Relaxed structures: InAl5

In InAl5, one Al atom in 20 (site 1 of 3) was replaced by Si, Zn or Ge. All runs used one cell of 24 atoms, in which the atoms and the lattice relaxed.

InAl5 (P4/mmm), relaxed in r2SCAN (our DFT code) (doubtful: the k-mesh, or the interpolation on it, may be too coarse):
{"group": "P4/mmm", "cell": {"a": 2.923, "c": 12.399}, "sites": [["Al", "1d", 0.5, 0.5, 0.5], ["Al", "2g", 0, 0, 0.3479], ["Al", "2h", 0.5, 0.5, 0.1914], ["In", "1a", 0, 0, 0]]}

InAl5 (P4/mmm), relaxed in PBEsol (our DFT code) (doubtful: the k-mesh, or the interpolation on it, may be too coarse):
{"group": "P4/mmm", "cell": {"a": 2.972, "c": 12.104}, "sites": [["Al", "1d", 0.5, 0.5, 0.5], ["Al", "2g", 0, 0, 0.3478], ["Al", "2h", 0.5, 0.5, 0.1906], ["In", "1a", 0, 0, 0]]}

InAl5 (P4/mmm), relaxed in r2SCAN+SOC (our DFT code) (doubtful: the k-mesh, or the interpolation on it, may be too coarse):
{"group": "P4/mmm", "cell": {"a": 2.92, "c": 12.386}, "sites": [["Al", "1d", 0.5, 0.5, 0.5], ["Al", "2g", 0, 0, 0.3475], ["Al", "2h", 0.5, 0.5, 0.1911], ["In", "1a", 0, 0, 0]]}

InAl5 (P4/mmm), relaxed in MS-PBEl (VASP) (doubtful: the k-mesh, or the interpolation on it, may be too coarse):
{"group": "P4/mmm", "cell": {"a": 2.94, "c": 12.526}, "sites": [["Al", "1d", 0.5, 0.5, 0.5], ["Al", "2g", 0, 0, 0.3458], ["Al", "2h", 0.5, 0.5, 0.1887], ["In", "1a", 0, 0, 0]]}

InAl5 (P4/mmm), relaxed in HSE06 (our DFT code) (doubtful: the k-mesh, or the interpolation on it, may be too coarse):
{"group": "P4/mmm", "cell": {"a": 2.941, "c": 12.479}, "sites": [["Al", "1d", 0.5, 0.5, 0.5], ["Al", "2g", 0, 0, 0.3472], ["Al", "2h", 0.5, 0.5, 0.1907], ["In", "1a", 0, 0, 0]]}

InAl5 (P4/mmm), relaxed in LDA (CP2K) (doubtful: the k-mesh, or the interpolation on it, may be too coarse):
{"group": "P4/mmm", "cell": {"a": 2.897, "c": 12.348}, "sites": [["Al", "1d", 0.5, 0.5, 0.5], ["Al", "2g", 0, 0, 0.3482], ["Al", "2h", 0.5, 0.5, 0.1912], ["In", "1a", 0, 0, 0]]}

Si substituting for Al (site 1 of 3) in InAl5 (P4/mmm), 1 in 20, relaxed in r2SCAN (our DFT code) (doubtful: the k-mesh, or the interpolation on it, may be too coarse):
{"group": "I4/mmm", "cell": {"a": 5.838, "c": 24.679}, "sites": [["Al", "2a", 0, 0, 0], ["Al", "4c", 0, 0.5, 0], ["Al", "4e", 0, 0, 0.1528], ["Al", "4e", 0, 0, 0.3455], ["Al", "8g", 0, 0.5, 0.1532], ["Al", "16m", 0.2471, 0.2471, 0.425], ["In", "8f", 0.25, 0.25, 0.25], ["Si", "2b", 0, 0, 0.5]]}

Si substituting for Al (site 1 of 3) in InAl5 (P4/mmm), 1 in 20, relaxed in PBEsol (our DFT code) (doubtful: the k-mesh, or the interpolation on it, may be too coarse):
{"group": "I4/mmm", "cell": {"a": 5.863, "c": 24.711}, "sites": [["Al", "2a", 0, 0, 0], ["Al", "4c", 0, 0.5, 0], ["Al", "4e", 0, 0, 0.1534], ["Al", "4e", 0, 0, 0.3449], ["Al", "8g", 0, 0.5, 0.1538], ["Al", "16m", 0.2469, 0.2469, 0.425], ["In", "8f", 0.25, 0.25, 0.25], ["Si", "2b", 0, 0, 0.5]]}

Si substituting for Al (site 1 of 3) in InAl5 (P4/mmm), 1 in 20, relaxed in r2SCAN+SOC (our DFT code) (doubtful: the k-mesh, or the interpolation on it, may be too coarse):
{"group": "I4/mmm", "cell": {"a": 5.837, "c": 24.671}, "sites": [["Al", "2a", 0, 0, 0], ["Al", "4c", 0, 0.5, 0], ["Al", "4e", 0, 0, 0.1528], ["Al", "4e", 0, 0, 0.3454], ["Al", "8g", 0, 0.5, 0.1532], ["Al", "16m", 0.2471, 0.2471, 0.425], ["In", "8f", 0.25, 0.25, 0.25], ["Si", "2b", 0, 0, 0.5]]}

Si substituting for Al (site 1 of 3) in InAl5 (P4/mmm), 1 in 20, relaxed in MS-PBEl (VASP) (doubtful: the k-mesh, or the interpolation on it, may be too coarse):
{"group": "I4/mmm", "cell": {"a": 5.903, "c": 24.764}, "sites": [["Al", "2a", 0, 0, 0], ["Al", "4c", 0, 0.5, 0], ["Al", "4e", 0, 0, 0.154], ["Al", "4e", 0, 0, 0.3445], ["Al", "8g", 0, 0.5, 0.1543], ["Al", "16m", 0.2469, 0.2469, 0.4248], ["In", "8f", 0.25, 0.25, 0.25], ["Si", "2b", 0, 0, 0.5]]}

Si substituting for Al (site 1 of 3) in InAl5 (P4/mmm), 1 in 20, relaxed in HSE06 (our DFT code) (doubtful: the k-mesh, or the interpolation on it, may be too coarse):
{"group": "I4/mmm", "cell": {"a": 5.881, "c": 24.851}, "sites": [["Al", "2a", 0, 0, 0], ["Al", "4c", 0, 0.5, 0], ["Al", "4e", 0, 0, 0.1531], ["Al", "4e", 0, 0, 0.3453], ["Al", "8g", 0, 0.5, 0.1534], ["Al", "16m", 0.2469, 0.2469, 0.4253], ["In", "8f", 0.25, 0.25, 0.25], ["Si", "2b", 0, 0, 0.5]]}

Si substituting for Al (site 1 of 3) in InAl5 (P4/mmm), 1 in 20, relaxed in LDA (CP2K) (doubtful: the k-mesh, or the interpolation on it, may be too coarse):
{"group": "I4/mmm", "cell": {"a": 5.795, "c": 24.539}, "sites": [["Al", "2a", 0, 0, 0], ["Al", "4c", 0, 0.5, 0], ["Al", "4e", 0, 0, 0.1531], ["Al", "4e", 0, 0, 0.3453], ["Al", "8g", 0, 0.5, 0.1534], ["Al", "16m", 0.2472, 0.2472, 0.4251], ["In", "8f", 0.25, 0.25, 0.25], ["Si", "2b", 0, 0, 0.5]]}

Zn substituting for Al (site 1 of 3) in InAl5 (P4/mmm), 1 in 20, relaxed in r2SCAN (our DFT code) (doubtful: the k-mesh, or the interpolation on it, may be too coarse):
{"group": "I4/mmm", "cell": {"a": 5.696, "c": 26.246}, "sites": [["Al", "2a", 0, 0, 0], ["Al", "4c", 0, 0.5, 0], ["Al", "4e", 0, 0, 0.1548], ["Al", "4e", 0, 0, 0.345], ["Al", "8g", 0, 0.5, 0.1548], ["Al", "16m", 0.2495, 0.2495, 0.4222], ["In", "8f", 0.25, 0.25, 0.25], ["Zn", "2b", 0, 0, 0.5]]}

Zn substituting for Al (site 1 of 3) in InAl5 (P4/mmm), 1 in 20, relaxed in PBEsol (our DFT code) (doubtful: the k-mesh, or the interpolation on it, may be too coarse):
{"group": "I4/mmm", "cell": {"a": 5.707, "c": 26.323}, "sites": [["Al", "2a", 0, 0, 0], ["Al", "4c", 0, 0.5, 0], ["Al", "4e", 0, 0, 0.1555], ["Al", "4e", 0, 0, 0.3442], ["Al", "8g", 0, 0.5, 0.1556], ["Al", "16m", 0.2493, 0.2493, 0.422], ["In", "8f", 0.25, 0.25, 0.25], ["Zn", "2b", 0, 0, 0.5]]}

Zn substituting for Al (site 1 of 3) in InAl5 (P4/mmm), 1 in 20, relaxed in r2SCAN+SOC (our DFT code) (doubtful: the k-mesh, or the interpolation on it, may be too coarse):
{"group": "I4/mmm", "cell": {"a": 5.695, "c": 26.237}, "sites": [["Al", "2a", 0, 0, 0], ["Al", "4c", 0, 0.5, 0], ["Al", "4e", 0, 0, 0.155], ["Al", "4e", 0, 0, 0.3451], ["Al", "8g", 0, 0.5, 0.1548], ["Al", "16m", 0.2498, 0.2498, 0.4222], ["In", "8f", 0.25, 0.25, 0.25], ["Zn", "2b", 0, 0, 0.5]]}

Zn substituting for Al (site 1 of 3) in InAl5 (P4/mmm), 1 in 20, relaxed in MS-PBEl (VASP) (doubtful: the k-mesh, or the interpolation on it, may be too coarse):
{"group": "I4/mmm", "cell": {"a": 5.739, "c": 26.448}, "sites": [["Al", "2a", 0, 0, 0], ["Al", "4c", 0, 0.5, 0], ["Al", "4e", 0, 0, 0.1561], ["Al", "4e", 0, 0, 0.3436], ["Al", "8g", 0, 0.5, 0.1562], ["Al", "16m", 0.2493, 0.2493, 0.4217], ["In", "8f", 0.25, 0.25, 0.25], ["Zn", "2b", 0, 0, 0.5]]}

Zn substituting for Al (site 1 of 3) in InAl5 (P4/mmm), 1 in 20, relaxed in HSE06 (our DFT code) (doubtful: the k-mesh, or the interpolation on it, may be too coarse):
{"group": "I4/mmm", "cell": {"a": 5.735, "c": 26.497}, "sites": [["Al", "2a", 0, 0, 0], ["Al", "4c", 0, 0.5, 0], ["Al", "4e", 0, 0, 0.1552], ["Al", "4e", 0, 0, 0.3448], ["Al", "8g", 0, 0.5, 0.1551], ["Al", "16m", 0.2498, 0.2498, 0.422], ["In", "8f", 0.25, 0.25, 0.25], ["Zn", "2b", 0, 0, 0.5]]}

Zn substituting for Al (site 1 of 3) in InAl5 (P4/mmm), 1 in 20, relaxed in LDA (CP2K) (doubtful: the k-mesh, or the interpolation on it, may be too coarse):
{"group": "I4/mmm", "cell": {"a": 5.649, "c": 26.085}, "sites": [["Al", "2a", 0, 0, 0], ["Al", "4c", 0, 0.5, 0], ["Al", "4e", 0, 0, 0.155], ["Al", "4e", 0, 0, 0.3449], ["Al", "8g", 0, 0.5, 0.155], ["Al", "16m", 0.2492, 0.2492, 0.4221], ["In", "8f", 0.25, 0.25, 0.25], ["Zn", "2b", 0, 0, 0.5]]}

Ge substituting for Al (site 1 of 3) in InAl5 (P4/mmm), 1 in 20, relaxed in r2SCAN (our DFT code) (doubtful: the k-mesh, or the interpolation on it, may be too coarse):
{"group": "I4/mmm", "cell": {"a": 5.85, "c": 24.835}, "sites": [["Al", "2a", 0, 0, 0], ["Al", "4c", 0, 0.5, 0], ["Al", "4e", 0, 0, 0.1546], ["Al", "4e", 0, 0, 0.3457], ["Al", "8g", 0, 0.5, 0.1538], ["Al", "16m", 0.249, 0.249, 0.0764], ["Ge", "2b", 0, 0, 0.5], ["In", "8f", 0.25, 0.25, 0.25]]}

Ge substituting for Al (site 1 of 3) in InAl5 (P4/mmm), 1 in 20, relaxed in PBEsol (our DFT code) (doubtful: the k-mesh, or the interpolation on it, may be too coarse):
{"group": "I4/mmm", "cell": {"a": 5.87, "c": 24.895}, "sites": [["Al", "2a", 0, 0, 0], ["Al", "4c", 0, 0.5, 0], ["Al", "4e", 0, 0, 0.1553], ["Al", "4e", 0, 0, 0.345], ["Al", "8g", 0, 0.5, 0.1545], ["Al", "16m", 0.2491, 0.2491, 0.0765], ["Ge", "2b", 0, 0, 0.5], ["In", "8f", 0.25, 0.25, 0.25]]}

Ge substituting for Al (site 1 of 3) in InAl5 (P4/mmm), 1 in 20, relaxed in r2SCAN+SOC (our DFT code) (doubtful: the k-mesh, or the interpolation on it, may be too coarse):
{"group": "I4/mmm", "cell": {"a": 5.85, "c": 24.82}, "sites": [["Al", "2a", 0, 0, 0], ["Al", "4c", 0, 0.5, 0], ["Al", "4e", 0, 0, 0.1546], ["Al", "4e", 0, 0, 0.3456], ["Al", "8g", 0, 0.5, 0.1538], ["Al", "16m", 0.249, 0.249, 0.0764], ["Ge", "2b", 0, 0, 0.5], ["In", "8f", 0.25, 0.25, 0.25]]}

Ge substituting for Al (site 1 of 3) in InAl5 (P4/mmm), 1 in 20, relaxed in MS-PBEl (VASP) (doubtful: the k-mesh, or the interpolation on it, may be too coarse):
{"group": "I4/mmm", "cell": {"a": 5.936, "c": 24.738}, "sites": [["Al", "2a", 0, 0, 0], ["Al", "4c", 0, 0.5, 0], ["Al", "4e", 0, 0, 0.1556], ["Al", "4e", 0, 0, 0.3448], ["Al", "8g", 0, 0.5, 0.155], ["Al", "16m", 0.2491, 0.2491, 0.0765], ["Ge", "2b", 0, 0, 0.5], ["In", "8f", 0.25, 0.25, 0.25]]}

Ge substituting for Al (site 1 of 3) in InAl5 (P4/mmm), 1 in 20, relaxed in HSE06 (our DFT code) (doubtful: the k-mesh, or the interpolation on it, may be too coarse):
{"group": "I4/mmm", "cell": {"a": 5.894, "c": 24.998}, "sites": [["Al", "2a", 0, 0, 0], ["Al", "4c", 0, 0.5, 0], ["Al", "4e", 0, 0, 0.1549], ["Al", "4e", 0, 0, 0.3455], ["Al", "8g", 0, 0.5, 0.154], ["Al", "16m", 0.2491, 0.2491, 0.0762], ["Ge", "2b", 0, 0, 0.5], ["In", "8f", 0.25, 0.25, 0.25]]}

Ge substituting for Al (site 1 of 3) in InAl5 (P4/mmm), 1 in 20, relaxed in LDA (CP2K) (doubtful: the k-mesh, or the interpolation on it, may be too coarse):
{"group": "I4/mmm", "cell": {"a": 5.807, "c": 24.689}, "sites": [["Al", "2a", 0, 0, 0], ["Al", "4c", 0, 0.5, 0], ["Al", "4e", 0, 0, 0.155], ["Al", "4e", 0, 0, 0.3454], ["Al", "8g", 0, 0.5, 0.1541], ["Al", "16m", 0.249, 0.249, 0.0764], ["Ge", "2b", 0, 0, 0.5], ["In", "8f", 0.25, 0.25, 0.25]]}
